Computed properties of Fe13Mn3 (P4/mmm)

Fe13Mn3 was modelled from Fe13Co3 (P4/mmm) by replacing Co by Mn.

How was it computed?
We optimised the atoms and lattice with plane-wave PBE in VASP, keeping the symmetry. We then ran r2SCAN (VASP) on the result. For comparison we relaxed it with the machine-learned potential PET-OMat-S.

Computing times, on virtual CPUs of a shared server
Method | k-points | One run
PBE (VASP) | 6×6×6 | 4 min on 12 CPUs
r2SCAN (VASP) | 6×6×6 | 18 min on 16 CPUs
PET-OMat-S | n/a | under 1 s on 1 CPU
One run is the wall time to compute the 16-atom cell from scratch, at fixed geometry with those k-points, plus any analysis of its bands, orbitals and charges, which differs between methods.

The density of states is a broadened average over interpolated bands, and can be 20% or more from the value at the Fermi level itself. The formation energy's elemental references include antiferromagnetic fcc Mn. The spins were started parallel, and another order may lie lower.

Where are the atoms?
The crystal is tetragonal (P4/mmm). Its primitive cell in POSCAR format:
Fe13Mn3
1.0
-5.6655 0 0
0 -5.6655 0
0 0 5.6076
Fe Mn
13 3
Direct
0.5 0 0.5
0.7492 0.2508 0.7513
0.2508 0.7492 0.2487
0.2508 0.7492 0.7513
0.2508 0.2508 0.7513
0 0 0.5
0.7492 0.2508 0.2487
0.7492 0.7492 0.7513
0.7492 0.7492 0.2487
0 0.5 0.5
0.5 0 0
0.2508 0.2508 0.2487
0 0.5 0
0 0 0
0.5 0.5 0.5
0.5 0.5 0

What does the calculation predict?
Formation energy (eV/atom): PBE gives 0.047, PET-OMat-S gives 0.041
Spin moment per atom (μB): PBE gives 1.94, r2SCAN gives 2.57
Volume per atom (Å³): PBE gives 11.25, PET-OMat-S gives 11.25
Bulk modulus (GPa): PET-OMat-S gives 150
Density of states within 0.4 eV of E_F (states/eV per atom): PBE gives 1.09, r2SCAN gives 0.98

It has no band gap in PBE, and the states at the Fermi level are mainly Fe d and Mn d. Local-orbital LDA in the program CP2K has no result, as it didn't converge within the allowed steps.

What is known of its stability?
At 0 K, PET-OMat-S finds no imaginary vibration at the zone centre. In PBE it is unstable against its elements.